Relaxed structures: AgNiTe2

In AgNiTe2, one Ag atom in 7 was replaced by Mg, Co or Pb. All runs used one cell of 28 atoms, in which the atoms and the lattice relaxed.

AgNiTe2 (R-3m), relaxed in SOGGA (VASP):
{"group": "R-3m", "cell": {"a": 3.703, "c": 20.531}, "sites": [["Ag", "3a", 0, 0, 0], ["Ni", "3b", 0, 0, 0.5], ["Te", "6c", 0, 0, 0.236]]}

AgNiTe2 (R-3m), relaxed in r2SCAN+rVV10 (our DFT code):
{"group": "R-3m", "cell": {"a": 3.787, "c": 20.564}, "sites": [["Ag", "3a", 0, 0, 0], ["Ni", "3b", 0, 0, 0.5], ["Te", "6c", 0, 0, 0.2357]]}

AgNiTe2 (R-3m), relaxed in HSE06 (our DFT code):
{"group": "R-3m", "cell": {"a": 3.765, "c": 21.091}, "sites": [["Ag", "3a", 0, 0, 0], ["Ni", "3b", 0, 0, 0.5], ["Te", "6c", 0, 0, 0.2337]]}

AgNiTe2 (R-3m), relaxed in LDA (CP2K):
{"group": "R-3m", "cell": {"a": 3.736, "c": 20.343}, "sites": [["Ag", "3a", 0, 0, 0], ["Ni", "3b", 0, 0, 0.5], ["Te", "6c", 0, 0, 0.2364]]}

Mg substituting for Ag in AgNiTe2 (R-3m), 1 in 7, relaxed in r2SCAN (our DFT code):
{"group": "R-3", "cell": {"a": 10.152, "c": 20.492}, "sites": [["Ag", "18f", 0.0455, 0.2347, 0.6667], ["Mg", "3a", 0, 0, 0], ["Ni", "3b", 0, 0, 0.5], ["Ni", "18f", 0.0481, 0.2381, 0.1663], ["Te", "6c", 0, 0, 0.2348], ["Te", "18f", 0.0473, 0.2376, 0.9031], ["Te", "18f", 0.0473, 0.2379, 0.4315]]}

Mg substituting for Ag in AgNiTe2 (R-3m), 1 in 7, relaxed in PBEsol (our DFT code):
{"group": "R-3", "cell": {"a": 9.92, "c": 20.526}, "sites": [["Ag", "18f", 0.0467, 0.8089, 0.6667], ["Mg", "3a", 0, 0, 0], ["Ni", "3b", 0, 0, 0.5], ["Ni", "18f", 0.0483, 0.8102, 0.1668], ["Te", "6c", 0, 0, 0.2363], ["Te", "18f", 0.0465, 0.8093, 0.4307], ["Te", "18f", 0.0472, 0.8081, 0.9021]]}

Mg substituting for Ag in AgNiTe2 (R-3m), 1 in 7, relaxed in SOGGA (VASP):
{"group": "R-3", "cell": {"a": 9.836, "c": 20.507}, "sites": [["Ag", "18f", 0.0467, 0.238, 0.6667], ["Mg", "3a", 0, 0, 0], ["Ni", "3b", 0, 0, 0.5], ["Ni", "18f", 0.0484, 0.2381, 0.1668], ["Te", "6c", 0, 0, 0.2365], ["Te", "18f", 0.0464, 0.2371, 0.4306], ["Te", "18f", 0.0474, 0.2395, 0.9021]]}

Mg substituting for Ag in AgNiTe2 (R-3m), 1 in 7, relaxed in r2SCAN+rVV10 (our DFT code):
{"group": "R-3", "cell": {"a": 10.091, "c": 20.378}, "sites": [["Ag", "18f", 0.0456, 0.8105, 0.6667], ["Mg", "3a", 0, 0, 0], ["Ni", "3b", 0, 0, 0.5], ["Ni", "18f", 0.048, 0.81, 0.1664], ["Te", "6c", 0, 0, 0.2355], ["Te", "18f", 0.0472, 0.8093, 0.9033], ["Te", "18f", 0.0473, 0.8094, 0.4311]]}

Mg substituting for Ag in AgNiTe2 (R-3m), 1 in 7, relaxed in HSE06 (our DFT code):
{"group": "R-3", "cell": {"a": 10.05, "c": 20.803}, "sites": [["Ag", "18f", 0.045, 0.2333, 0.6667], ["Mg", "3a", 0, 0, 0], ["Ni", "3b", 0, 0, 0.5], ["Ni", "18f", 0.0478, 0.2377, 0.166], ["Te", "6c", 0, 0, 0.2328], ["Te", "18f", 0.048, 0.2383, 0.4334], ["Te", "18f", 0.0481, 0.2381, 0.9019]]}

Mg substituting for Ag in AgNiTe2 (R-3m), 1 in 7, relaxed in LDA (CP2K):
{"group": "R-3", "cell": {"a": 9.919, "c": 20.341}, "sites": [["Ag", "18f", 0.0463, 0.2373, 0.6668], ["Mg", "3a", 0, 0, 0], ["Ni", "3b", 0, 0, 0.5], ["Ni", "18f", 0.0488, 0.2382, 0.1665], ["Te", "6c", 0, 0, 0.2365], ["Te", "18f", 0.0462, 0.237, 0.4301], ["Te", "18f", 0.0476, 0.24, 0.9027]]}

Co substituting for Ag in AgNiTe2 (R-3m), 1 in 7, relaxed in r2SCAN (our DFT code):
{"group": "R-3", "cell": {"a": 10.132, "c": 20.483}, "sites": [["Ag", "18f", 0.0347, 0.8412, 0.6671], ["Co", "3a", 0, 0, 0], ["Ni", "3b", 0, 0, 0.5], ["Ni", "18f", 0.0599, 0.8231, 0.1525], ["Te", "6c", 0, 0, 0.217], ["Te", "18f", 0.058, 0.8107, 0.4365], ["Te", "18f", 0.0642, 0.8383, 0.9233]]}

Co substituting for Ag in AgNiTe2 (R-3m), 1 in 7, relaxed in PBEsol (our DFT code):
{"group": "R-3", "cell": {"a": 9.913, "c": 20.075}, "sites": [["Ag", "18f", 0.0428, 0.844, 0.6667], ["Co", "3a", 0, 0, 0], ["Ni", "3b", 0, 0, 0.5], ["Ni", "18f", 0.0417, 0.8066, 0.1575], ["Te", "6c", 0, 0, 0.2208], ["Te", "18f", 0.0472, 0.8229, 0.9204], ["Te", "18f", 0.0623, 0.811, 0.4348]]}

Co substituting for Ag in AgNiTe2 (R-3m), 1 in 7, relaxed in SOGGA (VASP):
{"group": "R-3", "cell": {"a": 9.707, "c": 20.228}, "sites": [["Ag", "18f", 0.0519, 0.1991, 0.6684], ["Co", "3a", 0, 0, 0], ["Ni", "3b", 0, 0, 0.5], ["Ni", "18f", 0.0098, 0.2304, 0.1608], ["Te", "6c", 0, 0, 0.2205], ["Te", "18f", 0.0193, 0.2131, 0.9198], ["Te", "18f", 0.0723, 0.2575, 0.4346]]}

Co substituting for Ag in AgNiTe2 (R-3m), 1 in 7, relaxed in r2SCAN+rVV10 (our DFT code):
{"group": "R-3", "cell": {"a": 10.059, "c": 20.224}, "sites": [["Ag", "18f", 0.0384, 0.8398, 0.6666], ["Co", "3a", 0, 0, 0], ["Ni", "3b", 0, 0, 0.5], ["Ni", "18f", 0.0529, 0.817, 0.1551], ["Te", "6c", 0, 0, 0.2197], ["Te", "18f", 0.0576, 0.8314, 0.9216], ["Te", "18f", 0.0588, 0.8102, 0.4353]]}

Co substituting for Ag in AgNiTe2 (R-3m), 1 in 7, relaxed in HSE06 (our DFT code):
{"group": "R-3", "cell": {"a": 10.082, "c": 21.001}, "sites": [["Ag", "18f", 0.0123, 0.8298, 0.6698], ["Co", "3a", 0, 0, 0], ["Ni", "3b", 0, 0, 0.5], ["Ni", "18f", 0.0675, 0.8259, 0.1507], ["Te", "6c", 0, 0, 0.2112], ["Te", "18f", 0.058, 0.8139, 0.439], ["Te", "18f", 0.0865, 0.8558, 0.9269]]}

Co substituting for Ag in AgNiTe2 (R-3m), 1 in 7, relaxed in LDA (CP2K):
{"group": "R-3", "cell": {"a": 9.88, "c": 20.02}, "sites": [["Ag", "18f", 0.0425, 0.1981, 0.667], ["Co", "3a", 0, 0, 0], ["Ni", "3b", 0, 0, 0.5], ["Ni", "18f", 0.0414, 0.2355, 0.1578], ["Te", "6c", 0, 0, 0.2205], ["Te", "18f", 0.0477, 0.2264, 0.9203], ["Te", "18f", 0.0617, 0.2512, 0.4341]]}

Pb substituting for Ag in AgNiTe2 (R-3m), 1 in 7, relaxed in r2SCAN (our DFT code):
{"group": "R-3", "cell": {"a": 10.161, "c": 20.905}, "sites": [["Ag", "18f", 0.0424, 0.2285, 0.6671], ["Ni", "3b", 0, 0, 0.5], ["Ni", "18f", 0.0519, 0.2381, 0.164], ["Pb", "3a", 0, 0, 0], ["Te", "6c", 0, 0, 0.2301], ["Te", "18f", 0.0464, 0.2371, 0.4322], ["Te", "18f", 0.0526, 0.2499, 0.9012]]}

Pb substituting for Ag in AgNiTe2 (R-3m), 1 in 7, relaxed in PBEsol (our DFT code):
{"group": "R-3", "cell": {"a": 9.925, "c": 20.907}, "sites": [["Ag", "18f", 0.0427, 0.8137, 0.6672], ["Ni", "3b", 0, 0, 0.5], ["Ni", "18f", 0.0525, 0.8145, 0.1638], ["Pb", "3a", 0, 0, 0], ["Te", "6c", 0, 0, 0.2311], ["Te", "18f", 0.0468, 0.8098, 0.4314], ["Te", "18f", 0.053, 0.801, 0.9009]]}

Pb substituting for Ag in AgNiTe2 (R-3m), 1 in 7, relaxed in SOGGA (VASP):
{"group": "R-3", "cell": {"a": 9.831, "c": 20.906}, "sites": [["Ag", "18f", 0.0417, 0.818, 0.6674], ["Ni", "3b", 0, 0, 0.5], ["Ni", "18f", 0.0525, 0.8142, 0.1628], ["Pb", "3a", 0, 0, 0], ["Te", "6c", 0, 0, 0.2295], ["Te", "18f", 0.0484, 0.8106, 0.4314], ["Te", "18f", 0.0536, 0.7999, 0.9017]]}

Pb substituting for Ag in AgNiTe2 (R-3m), 1 in 7, relaxed in r2SCAN+rVV10 (our DFT code):
{"group": "R-3", "cell": {"a": 10.094, "c": 20.775}, "sites": [["Ag", "18f", 0.0425, 0.2287, 0.6671], ["Ni", "3b", 0, 0, 0.5], ["Ni", "18f", 0.052, 0.238, 0.1638], ["Pb", "3a", 0, 0, 0], ["Te", "6c", 0, 0, 0.2306], ["Te", "18f", 0.0463, 0.2371, 0.4317], ["Te", "18f", 0.0526, 0.2505, 0.9016]]}

Pb substituting for Ag in AgNiTe2 (R-3m), 1 in 7, relaxed in HSE06 (our DFT code):
{"group": "R-3", "cell": {"a": 10.061, "c": 21.202}, "sites": [["Ag", "18f", 0.0418, 0.2227, 0.6671], ["Ni", "3b", 0, 0, 0.5], ["Ni", "18f", 0.0524, 0.2382, 0.1628], ["Pb", "3a", 0, 0, 0], ["Te", "6c", 0, 0, 0.2256], ["Te", "18f", 0.0481, 0.2382, 0.4343], ["Te", "18f", 0.0566, 0.2521, 0.9012]]}

Pb substituting for Ag in AgNiTe2 (R-3m), 1 in 7, relaxed in LDA (CP2K):
{"group": "R-3", "cell": {"a": 9.926, "c": 20.62}, "sites": [["Ag", "18f", 0.0422, 0.8147, 0.6672], ["Ni", "3b", 0, 0, 0.5], ["Ni", "18f", 0.0521, 0.8142, 0.1636], ["Pb", "3a", 0, 0, 0], ["Te", "6c", 0, 0, 0.2312], ["Te", "18f", 0.0468, 0.8094, 0.4308], ["Te", "18f", 0.0525, 0.8013, 0.9024]]}
